Relaxed structures: ZrIrSn

In ZrIrSn, one Sn atom in 12 was replaced by Ga or In. All runs used one cell of 36 atoms, in which the atoms and the lattice relaxed.

ZrIrSn (P-62c), relaxed in r2SCAN:
{"group": "P-62c", "cell": {"a": 7.344, "c": 7.403}, "sites": [["Ir", "2b", 0, 0, 0.25], ["Ir", "4f", "1/3", "2/3", 0.0389], ["Sn", "6g", 0, 0.2702, 0], ["Zr", "6h", 0.0186, 0.6142, 0.75]]}

ZrIrSn (P-62c), relaxed in PBEsol:
{"group": "P-62c", "cell": {"a": 7.316, "c": 7.298}, "sites": [["Ir", "2b", 0, 0, 0.25], ["Ir", "4f", "1/3", "2/3", 0.5392], ["Sn", "6g", 0, 0.7291, 0], ["Zr", "6h", 0.0204, 0.4054, 0.25]]}

ZrIrSn (P-62c), relaxed in HSE06:
{"group": "P-62c", "cell": {"a": 7.326, "c": 7.35}, "sites": [["Ir", "2b", 0, 0, 0.25], ["Ir", "4f", "1/3", "2/3", 0.0388], ["Sn", "6g", 0, 0.2701, 0], ["Zr", "6h", 0.0185, 0.6137, 0.75]]}

ZrIrSn (P-62c), relaxed in HISS:
{"group": "P-62c", "cell": {"a": 7.303, "c": 7.331}, "sites": [["Ir", "2b", 0, 0, 0.25], ["Ir", "4f", "1/3", "2/3", 0.0386], ["Sn", "6g", 0, 0.2699, 0], ["Zr", "6h", 0.0188, 0.6135, 0.75]]}

Ga substituting for Sn in ZrIrSn (P-62c), 1 in 12, relaxed in r2SCAN:
{"group": "C2", "cell": {"a": 12.744, "b": 7.324, "c": 14.69, "beta": 90.01}, "sites": [["Ga", "2a", 0, 0.7265, 0], ["Ir", "4c", 0.0002, 0.0009, 0.3735], ["Ir", "4c", 0.0007, 0.9932, 0.1189], ["Ir", "4c", 0.163, 0.506, 0.9834], ["Ir", "4c", 0.1666, 0.5022, 0.2682], ["Ir", "4c", 0.1668, 0.5008, 0.481], ["Ir", "4c", 0.1668, 0.5006, 0.7692], ["Sn", "2b", 0, 0.7303, 0.5], ["Sn", "4c", 0.0001, 0.7311, 0.2485], ["Sn", "4c", 0.134, 0.1359, 0.2462], ["Sn", "4c", 0.1342, 0.134, 0.7537], ["Sn", "4c", 0.1349, 0.1352, 0.5001], ["Sn", "4c", 0.1371, 0.1362, 0.9999], ["Zr", "4c", 0.0086, 0.3943, 0.6265], ["Zr", "4c", 0.01, 0.4032, 0.1208], ["Zr", "4c", 0.1901, 0.7829, 0.122], ["Zr", "4c", 0.1929, 0.7886, 0.6259], ["Zr", "4c", 0.1972, 0.8099, 0.8773], ["Zr", "4c", 0.2024, 0.8166, 0.3736]]}

Ga substituting for Sn in ZrIrSn (P-62c), 1 in 12, relaxed in PBEsol:
{"group": "C2", "cell": {"a": 12.695, "b": 7.296, "c": 14.485, "beta": 90.02}, "sites": [["Ga", "2a", 0, 0.7261, 0], ["Ir", "4c", 0.0002, 0.0008, 0.3738], ["Ir", "4c", 0.0006, 0.9932, 0.119], ["Ir", "4c", 0.1631, 0.506, 0.9833], ["Ir", "4c", 0.1666, 0.502, 0.2682], ["Ir", "4c", 0.1668, 0.5007, 0.4808], ["Ir", "4c", 0.1669, 0.5005, 0.7691], ["Sn", "2b", 0, 0.7294, 0.5], ["Sn", "4c", 0.0001, 0.7304, 0.2487], ["Sn", "4c", 0.1341, 0.1361, 0.2464], ["Sn", "4c", 0.1344, 0.1343, 0.7536], ["Sn", "4c", 0.1354, 0.1355, 0.5002], ["Sn", "4c", 0.1375, 0.1366, 0], ["Zr", "4c", 0.0095, 0.3944, 0.6264], ["Zr", "4c", 0.0105, 0.4029, 0.121], ["Zr", "4c", 0.1898, 0.7824, 0.1221], ["Zr", "4c", 0.1926, 0.7871, 0.6259], ["Zr", "4c", 0.1979, 0.8115, 0.8771], ["Zr", "4c", 0.203, 0.8178, 0.3736]]}

Ga substituting for Sn in ZrIrSn (P-62c), 1 in 12, relaxed in HSE06:
{"group": "C2", "cell": {"a": 12.719, "b": 7.31, "c": 14.569, "beta": 90.01}, "sites": [["Ga", "2a", 0, 0.7249, 0], ["Ir", "4c", 0.0002, 0.0008, 0.3734], ["Ir", "4c", 0.0006, 0.9937, 0.1176], ["Ir", "4c", 0.1634, 0.5056, 0.9831], ["Ir", "4c", 0.1665, 0.5021, 0.2682], ["Ir", "4c", 0.1668, 0.5007, 0.4813], ["Ir", "4c", 0.1668, 0.5006, 0.7687], ["Sn", "2b", 0, 0.7303, 0.5], ["Sn", "4c", 0.0001, 0.7318, 0.2481], ["Sn", "4c", 0.1337, 0.1354, 0.2459], ["Sn", "4c", 0.1339, 0.1339, 0.7539], ["Sn", "4c", 0.1349, 0.1352, 0.5002], ["Sn", "4c", 0.1378, 0.1371, 0], ["Zr", "4c", 0.0083, 0.3945, 0.6265], ["Zr", "4c", 0.0101, 0.4034, 0.121], ["Zr", "4c", 0.1902, 0.7825, 0.1221], ["Zr", "4c", 0.1931, 0.7887, 0.626], ["Zr", "4c", 0.1976, 0.8103, 0.8772], ["Zr", "4c", 0.2023, 0.8161, 0.3736]]}

Ga substituting for Sn in ZrIrSn (P-62c), 1 in 12, relaxed in HISS:
{"group": "C2", "cell": {"a": 12.678, "b": 7.289, "c": 14.528, "beta": 90.01}, "sites": [["Ga", "2a", 0, 0.7245, 0], ["Ir", "4c", 0.0002, 0.0007, 0.3734], ["Ir", "4c", 0.0005, 0.994, 0.1174], ["Ir", "4c", 0.1636, 0.5052, 0.9829], ["Ir", "4c", 0.1666, 0.5019, 0.2682], ["Ir", "4c", 0.1668, 0.5006, 0.4815], ["Ir", "4c", 0.1669, 0.5004, 0.7686], ["Sn", "2b", 0, 0.7305, 0.5], ["Sn", "4c", 0, 0.7321, 0.2479], ["Sn", "4c", 0.1336, 0.1351, 0.2459], ["Sn", "4c", 0.1338, 0.1339, 0.754], ["Sn", "4c", 0.1348, 0.135, 0.5001], ["Sn", "4c", 0.1377, 0.1372, 0], ["Zr", "4c", 0.0085, 0.3947, 0.6265], ["Zr", "4c", 0.0103, 0.4036, 0.1211], ["Zr", "4c", 0.1903, 0.7826, 0.122], ["Zr", "4c", 0.1932, 0.7886, 0.626], ["Zr", "4c", 0.1982, 0.811, 0.8772], ["Zr", "4c", 0.2024, 0.816, 0.3735]]}

In substituting for Sn in ZrIrSn (P-62c), 1 in 12, relaxed in r2SCAN:
{"group": "C2", "cell": {"a": 12.75, "b": 7.359, "c": 14.735, "beta": 90.05}, "sites": [["In", "2a", 0, 0.7304, 0], ["Ir", "4c", 0, 0.9998, 0.374], ["Ir", "4c", 0.0001, 0.0031, 0.1265], ["Ir", "4c", 0.1662, 0.501, 0.2696], ["Ir", "4c", 0.1668, 0.4998, 0.769], ["Ir", "4c", 0.1669, 0.5003, 0.4813], ["Ir", "4c", 0.168, 0.4969, 0.9827], ["Sn", "2b", 0, 0.7303, 0.5], ["Sn", "4c", 0, 0.7294, 0.7516], ["Sn", "4c", 0.1338, 0.1322, 0.0001], ["Sn", "4c", 0.1345, 0.1352, 0.5], ["Sn", "4c", 0.1357, 0.1374, 0.25], ["Sn", "4c", 0.1363, 0.135, 0.75], ["Zr", "4c", 0.0087, 0.3972, 0.1233], ["Zr", "4c", 0.0092, 0.3956, 0.6257], ["Zr", "4c", 0.1927, 0.7885, 0.625], ["Zr", "4c", 0.1932, 0.7883, 0.1242], ["Zr", "4c", 0.2012, 0.8134, 0.8767], ["Zr", "4c", 0.2019, 0.8164, 0.3749]]}

In substituting for Sn in ZrIrSn (P-62c), 1 in 12, relaxed in PBEsol:
{"group": "C2", "cell": {"a": 12.703, "b": 7.332, "c": 14.52, "beta": 90.05}, "sites": [["In", "2a", 0, 0.7295, 0], ["Ir", "4c", 0, 0.9999, 0.3741], ["Ir", "4c", 0.0001, 0.0026, 0.1264], ["Ir", "4c", 0.1662, 0.501, 0.2695], ["Ir", "4c", 0.1668, 0.4999, 0.769], ["Ir", "4c", 0.1669, 0.5003, 0.4812], ["Ir", "4c", 0.1679, 0.4972, 0.9828], ["Sn", "2b", 0, 0.7296, 0.5], ["Sn", "4c", 0, 0.7287, 0.2486], ["Sn", "4c", 0.1342, 0.1329, 0.0001], ["Sn", "4c", 0.135, 0.1356, 0.5], ["Sn", "4c", 0.136, 0.1376, 0.2499], ["Sn", "4c", 0.1366, 0.1354, 0.75], ["Zr", "4c", 0.0095, 0.3972, 0.1234], ["Zr", "4c", 0.01, 0.3957, 0.6257], ["Zr", "4c", 0.1924, 0.7872, 0.6251], ["Zr", "4c", 0.1928, 0.7871, 0.1242], ["Zr", "4c", 0.2015, 0.8146, 0.8765], ["Zr", "4c", 0.2024, 0.8176, 0.3749]]}

In substituting for Sn in ZrIrSn (P-62c), 1 in 12, relaxed in HSE06:
{"group": "C2", "cell": {"a": 12.725, "b": 7.345, "c": 14.611, "beta": 90.05}, "sites": [["In", "2a", 0, 0.73, 0], ["Ir", "4c", 0, 0.9999, 0.3737], ["Ir", "4c", 0, 0.0032, 0.8736], ["Ir", "4c", 0.1662, 0.501, 0.2694], ["Ir", "4c", 0.1669, 0.4997, 0.769], ["Ir", "4c", 0.1669, 0.5004, 0.4813], ["Ir", "4c", 0.1681, 0.4966, 0.9828], ["Sn", "2b", 0, 0.7307, 0.5], ["Sn", "4c", 0, 0.7292, 0.7517], ["Sn", "4c", 0.1339, 0.1324, 0.0001], ["Sn", "4c", 0.1344, 0.1352, 0.5], ["Sn", "4c", 0.1358, 0.1376, 0.2498], ["Sn", "4c", 0.1364, 0.1351, 0.75], ["Zr", "4c", 0.0085, 0.3972, 0.1233], ["Zr", "4c", 0.0092, 0.396, 0.6258], ["Zr", "4c", 0.1928, 0.7884, 0.6251], ["Zr", "4c", 0.1934, 0.7881, 0.1242], ["Zr", "4c", 0.2014, 0.8132, 0.8767], ["Zr", "4c", 0.2021, 0.8162, 0.3748]]}

In substituting for Sn in ZrIrSn (P-62c), 1 in 12, relaxed in HISS:
{"group": "C2", "cell": {"a": 12.685, "b": 7.323, "c": 14.573, "beta": 90.04}, "sites": [["In", "2a", 0, 0.7302, 0], ["Ir", "4c", 0, 0.9999, 0.6263], ["Ir", "4c", 0.0001, 0.0034, 0.8735], ["Ir", "4c", 0.1662, 0.501, 0.2693], ["Ir", "4c", 0.1669, 0.4997, 0.7689], ["Ir", "4c", 0.1669, 0.5004, 0.4813], ["Ir", "4c", 0.1682, 0.4964, 0.9827], ["Sn", "2b", 0, 0.7309, 0.5], ["Sn", "4c", 0.0001, 0.7294, 0.7518], ["Sn", "4c", 0.1339, 0.1324, 0.0002], ["Sn", "4c", 0.1343, 0.135, 0.5], ["Sn", "4c", 0.1357, 0.1375, 0.2498], ["Sn", "4c", 0.1364, 0.1351, 0.75], ["Zr", "4c", 0.0087, 0.3975, 0.1233], ["Zr", "4c", 0.0094, 0.3963, 0.6257], ["Zr", "4c", 0.1929, 0.7881, 0.6251], ["Zr", "4c", 0.1934, 0.7877, 0.1242], ["Zr", "4c", 0.2016, 0.8135, 0.8767], ["Zr", "4c", 0.2023, 0.8163, 0.3748]]}
